Relaxed structures: Hf3ZrSe5Te3

Biaxial strain was applied to Hf3ZrSe5Te3 in the (001) plane. Positive strain is tensile. Indices refer to the conventional cell of the ordered crystal (Pm). The atoms and the rest of the lattice relaxed, so that the only stress is the imposed one.

Hf3ZrSe5Te3 (Pm), relaxed in r2SCAN+rVV10 (VASP):
{"group": "Pm", "cell": {"a": 6.644, "b": 3.852, "c": 12.937, "beta": 90.14}, "sites": [["Hf", "1a", 0, 0, 0.5101], ["Hf", "1b", 0.5004, 0.5, 0.511], ["Hf", "1b", 0.5044, 0.5, 0.0041], ["Se", "1a", 0.6609, 0, 0.1209], ["Se", "1a", 0.6685, 0, 0.6246], ["Se", "1b", 0.1662, 0.5, 0.6235], ["Se", "1b", 0.1718, 0.5, 0.1196], ["Se", "1b", 0.8304, 0.5, 0.8837], ["Te", "1a", 0.3336, 0, 0.862], ["Te", "1a", 0.3343, 0, 0.369], ["Te", "1b", 0.8332, 0.5, 0.3682], ["Zr", "1a", 0.9962, 0, 0.0032]]}

Hf3ZrSe5Te3 (Pm), -1.5% biaxial strain in the (001) plane, relaxed in PBE+D3(BJ) (VASP):
{"group": "Pm", "cell": {"a": 6.428, "b": 3.733, "c": 12.725, "beta": 90.14}, "sites": [["Hf", "1a", 0.0003, 0, 0.5099], ["Hf", "1b", 0.5008, 0.5, 0.5107], ["Hf", "1b", 0.5041, 0.5, 0.0047], ["Se", "1a", 0.6616, 0, 0.1285], ["Se", "1a", 0.6684, 0, 0.6317], ["Se", "1b", 0.1663, 0.5, 0.6308], ["Se", "1b", 0.1707, 0.5, 0.1272], ["Se", "1b", 0.8315, 0.5, 0.8762], ["Te", "1a", 0.3331, 0, 0.8554], ["Te", "1a", 0.3342, 0, 0.3612], ["Te", "1b", 0.8335, 0.5, 0.3605], ["Zr", "1a", 0.9955, 0, 0.0032]]}

Hf3ZrSe5Te3 (Pm), -1.5% biaxial strain in the (001) plane, relaxed in r2SCAN+rVV10 (VASP):
{"group": "Pm", "cell": {"a": 6.544, "b": 3.794, "c": 13.041, "beta": 90.2}, "sites": [["Hf", "1a", 0.0006, 0, 0.5104], ["Hf", "1b", 0.501, 0.5, 0.5112], ["Hf", "1b", 0.5038, 0.5, 0.0041], ["Se", "1a", 0.6611, 0, 0.1219], ["Se", "1a", 0.669, 0, 0.6258], ["Se", "1b", 0.1671, 0.5, 0.6249], ["Se", "1b", 0.171, 0.5, 0.1207], ["Se", "1b", 0.8298, 0.5, 0.8824], ["Te", "1a", 0.3332, 0, 0.8611], ["Te", "1a", 0.334, 0, 0.3677], ["Te", "1b", 0.8332, 0.5, 0.3672], ["Zr", "1a", 0.9962, 0, 0.0027]]}

Hf3ZrSe5Te3 (Pm), -3% biaxial strain in the (001) plane, relaxed in PBE+D3(BJ) (VASP):
{"group": "Pm", "cell": {"a": 6.33, "b": 3.676, "c": 12.818, "beta": 90.06}, "sites": [["Hf", "1a", 0.0001, 0, 0.5101], ["Hf", "1b", 0.5005, 0.5, 0.5108], ["Hf", "1b", 0.5041, 0.5, 0.0046], ["Se", "1a", 0.6623, 0, 0.1295], ["Se", "1a", 0.6679, 0, 0.6331], ["Se", "1b", 0.1659, 0.5, 0.6324], ["Se", "1b", 0.1701, 0.5, 0.1283], ["Se", "1b", 0.8317, 0.5, 0.8746], ["Te", "1a", 0.334, 0, 0.36], ["Te", "1a", 0.334, 0, 0.8542], ["Te", "1b", 0.8334, 0.5, 0.3594], ["Zr", "1a", 0.9961, 0, 0.0029]]}

Hf3ZrSe5Te3 (Pm), -3% biaxial strain in the (001) plane, relaxed in r2SCAN+rVV10 (VASP):
{"group": "Pm", "cell": {"a": 6.445, "b": 3.736, "c": 13.124, "beta": 90.2}, "sites": [["Hf", "1a", 0.0008, 0, 0.5102], ["Hf", "1b", 0.5011, 0.5, 0.511], ["Hf", "1b", 0.5034, 0.5, 0.004], ["Se", "1a", 0.6612, 0, 0.1228], ["Se", "1a", 0.6691, 0, 0.6269], ["Se", "1b", 0.1672, 0.5, 0.6261], ["Se", "1b", 0.1706, 0.5, 0.122], ["Se", "1b", 0.8297, 0.5, 0.8813], ["Te", "1a", 0.3328, 0, 0.8601], ["Te", "1a", 0.3342, 0, 0.3668], ["Te", "1b", 0.8334, 0.5, 0.3663], ["Zr", "1a", 0.9965, 0, 0.0025]]}

Hf3ZrSe5Te3 (Pm), -4.5% biaxial strain in the (001) plane, relaxed in PBE+D3(BJ) (VASP):
{"group": "Pm", "cell": {"a": 6.232, "b": 3.619, "c": 12.899, "beta": 90.17}, "sites": [["Hf", "1a", 0.9992, 0, 0.4898], ["Hf", "1b", 0.4993, 0.5, 0.4888], ["Hf", "1b", 0.5039, 0.5, 0.9957], ["Se", "1a", 0.6619, 0, 0.8696], ["Se", "1a", 0.6677, 0, 0.3653], ["Se", "1b", 0.1658, 0.5, 0.3658], ["Se", "1b", 0.1689, 0.5, 0.8707], ["Se", "1b", 0.8324, 0.5, 0.1268], ["Te", "1a", 0.335, 0, 0.6414], ["Te", "1a", 0.335, 0, 0.1468], ["Te", "1b", 0.8344, 0.5, 0.642], ["Zr", "1a", 0.9965, 0, 0.9973]]}

Hf3ZrSe5Te3 (Pm), -4.5% biaxial strain in the (001) plane, relaxed in r2SCAN+rVV10 (VASP):
{"group": "Pm", "cell": {"a": 6.345, "b": 3.678, "c": 13.233, "beta": 90.12}, "sites": [["Hf", "1a", 0.0007, 0, 0.51], ["Hf", "1b", 0.5011, 0.5, 0.5108], ["Hf", "1b", 0.5034, 0.5, 0.0042], ["Se", "1a", 0.661, 0, 0.1238], ["Se", "1a", 0.6686, 0, 0.6277], ["Se", "1b", 0.1667, 0.5, 0.627], ["Se", "1b", 0.1705, 0.5, 0.1231], ["Se", "1b", 0.8305, 0.5, 0.8803], ["Te", "1a", 0.3332, 0, 0.8588], ["Te", "1a", 0.3345, 0, 0.3661], ["Te", "1b", 0.8336, 0.5, 0.3656], ["Zr", "1a", 0.9963, 0, 0.0026]]}

Hf3ZrSe5Te3 (Pm), -4.5% biaxial strain in the (001) plane, other dimensions held, relaxed in PBE+D3(BJ) (VASP):
{"group": "Pm", "cell": {"a": 6.232, "b": 3.619, "c": 12.633, "beta": 90.24}, "sites": [["Hf", "1a", 0.9994, 0, 0.5102], ["Hf", "1b", 0.5, 0.5, 0.5114], ["Hf", "1b", 0.5036, 0.5, 0.0044], ["Se", "1a", 0.6637, 0, 0.1327], ["Se", "1a", 0.67, 0, 0.6373], ["Se", "1b", 0.1675, 0.5, 0.6362], ["Se", "1b", 0.1702, 0.5, 0.1313], ["Se", "1b", 0.8303, 0.5, 0.8704], ["Te", "1a", 0.3331, 0, 0.8511], ["Te", "1a", 0.3336, 0, 0.3567], ["Te", "1b", 0.8329, 0.5, 0.3559], ["Zr", "1a", 0.9957, 0, 0.0024]]}

Hf3ZrSe5Te3 (Pm), -4.5% biaxial strain in the (001) plane, other dimensions held, relaxed in r2SCAN+rVV10 (VASP):
{"group": "Pm", "cell": {"a": 6.345, "b": 3.678, "c": 12.938, "beta": 90.13}, "sites": [["Hf", "1a", 0.0006, 0, 0.5101], ["Hf", "1b", 0.5011, 0.5, 0.5112], ["Hf", "1b", 0.5036, 0.5, 0.0042], ["Se", "1a", 0.6615, 0, 0.1262], ["Se", "1a", 0.6687, 0, 0.6305], ["Se", "1b", 0.1662, 0.5, 0.6295], ["Se", "1b", 0.1704, 0.5, 0.1252], ["Se", "1b", 0.8303, 0.5, 0.8773], ["Te", "1a", 0.3335, 0, 0.8565], ["Te", "1a", 0.3344, 0, 0.3638], ["Te", "1b", 0.8334, 0.5, 0.3631], ["Zr", "1a", 0.9961, 0, 0.0023]]}
